Relaxed structures: Rb3Sr

In Rb3Sr, every Rb atom was replaced by K, Ca or Cs. Each began in the structure of Rb3Sr, and the atoms and the lattice relaxed within its symmetry.

Rb3Sr (Pm-3m), relaxed in r2SCAN (VASP):
{"group": "Pm-3m", "cell": {"a": 6.913}, "sites": [["Rb", "3d", 0, 0, 0.5], ["Sr", "1b", 0.5, 0.5, 0.5]]}

Rb3Sr (Pm-3m), relaxed in PBEsol (VASP):
{"group": "Pm-3m", "cell": {"a": 6.702}, "sites": [["Rb", "3d", 0, 0, 0.5], ["Sr", "1b", 0.5, 0.5, 0.5]]}

Rb3Sr (Pm-3m), relaxed in LDA (GPAW):
{"group": "Pm-3m", "cell": {"a": 6.481}, "sites": [["Rb", "3d", 0, 0, 0.5], ["Sr", "1b", 0.5, 0.5, 0.5]]}

Rb3Sr (Pm-3m), relaxed in SCAN (VASP):
{"group": "Pm-3m", "cell": {"a": 6.864}, "sites": [["Rb", "3d", 0, 0, 0.5], ["Sr", "1b", 0.5, 0.5, 0.5]]}

Rb3Sr (Pm-3m), relaxed in optB88-vdW (CP2K):
{"group": "Pm-3m", "cell": {"a": 6.796}, "sites": [["Rb", "3d", 0, 0, 0.5], ["Sr", "1b", 0.5, 0.5, 0.5]]}

K3Sr (Pm-3m), relaxed in r2SCAN (VASP):
{"group": "Pm-3m", "cell": {"a": 6.557}, "sites": [["K", "3d", 0, 0, 0.5], ["Sr", "1b", 0.5, 0.5, 0.5]]}

K3Sr (Pm-3m), relaxed in PBEsol (VASP):
{"group": "Pm-3m", "cell": {"a": 6.397}, "sites": [["K", "3d", 0, 0, 0.5], ["Sr", "1b", 0.5, 0.5, 0.5]]}

K3Sr (Pm-3m), relaxed in SCAN (VASP):
{"group": "Pm-3m", "cell": {"a": 6.531}, "sites": [["K", "3d", 0, 0, 0.5], ["Sr", "1b", 0.5, 0.5, 0.5]]}

K3Sr (Pm-3m), relaxed in optB88-vdW (CP2K):
{"group": "Pm-3m", "cell": {"a": 6.425}, "sites": [["K", "3d", 0, 0, 0.5], ["Sr", "1b", 0.5, 0.5, 0.5]]}

Ca3Sr (Pm-3m), relaxed in r2SCAN (VASP):
{"group": "Pm-3m", "cell": {"a": 5.708}, "sites": [["Ca", "3d", 0, 0, 0.5], ["Sr", "1b", 0.5, 0.5, 0.5]]}

Ca3Sr (Pm-3m), relaxed in SCAN (VASP):
{"group": "Pm-3m", "cell": {"a": 5.672}, "sites": [["Ca", "3d", 0, 0, 0.5], ["Sr", "1b", 0.5, 0.5, 0.5]]}

Ca3Sr (Pm-3m), relaxed in optB88-vdW (CP2K):
{"group": "Pm-3m", "cell": {"a": 5.629}, "sites": [["Ca", "3d", 0, 0, 0.5], ["Sr", "1b", 0.5, 0.5, 0.5]]}

Cs3Sr (Pm-3m), relaxed in PBEsol (VASP):
{"group": "Pm-3m", "cell": {"a": 7.046}, "sites": [["Cs", "3d", 0, 0, 0.5], ["Sr", "1b", 0.5, 0.5, 0.5]]}

Cs3Sr (Pm-3m), relaxed in LDA (GPAW):
{"group": "Pm-3m", "cell": {"a": 6.777}, "sites": [["Cs", "3d", 0, 0, 0.5], ["Sr", "1b", 0.5, 0.5, 0.5]]}

Cs3Sr (Pm-3m), relaxed in SCAN (VASP):
{"group": "Pm-3m", "cell": {"a": 7.234}, "sites": [["Cs", "3d", 0, 0, 0.5], ["Sr", "1b", 0.5, 0.5, 0.5]]}

Cs3Sr (Pm-3m), relaxed in optB88-vdW (CP2K):
{"group": "Pm-3m", "cell": {"a": 7.169}, "sites": [["Cs", "3d", 0, 0, 0.5], ["Sr", "1b", 0.5, 0.5, 0.5]]}

Cs3Sr (Pm-3m), held on the lattice of Rb3Sr, relaxed in r2SCAN (VASP):
{"group": "Pm-3m", "cell": {"a": 6.913}, "sites": [["Cs", "3d", 0, 0, 0.5], ["Sr", "1b", 0.5, 0.5, 0.5]]}

Cs3Sr (Pm-3m), held on the lattice of Rb3Sr, relaxed in PBEsol (VASP):
{"group": "Pm-3m", "cell": {"a": 6.702}, "sites": [["Cs", "3d", 0, 0, 0.5], ["Sr", "1b", 0.5, 0.5, 0.5]]}

Cs3Sr (Pm-3m), held on the lattice of Rb3Sr, relaxed in SCAN (VASP):
{"group": "Pm-3m", "cell": {"a": 6.865}, "sites": [["Cs", "3d", 0, 0, 0.5], ["Sr", "1b", 0.5, 0.5, 0.5]]}

Cs3Sr (Pm-3m), held on the lattice of Rb3Sr, relaxed in optB88-vdW (CP2K):
{"group": "Pm-3m", "cell": {"a": 6.796}, "sites": [["Cs", "3d", 0, 0, 0.5], ["Sr", "1b", 0.5, 0.5, 0.5]]}
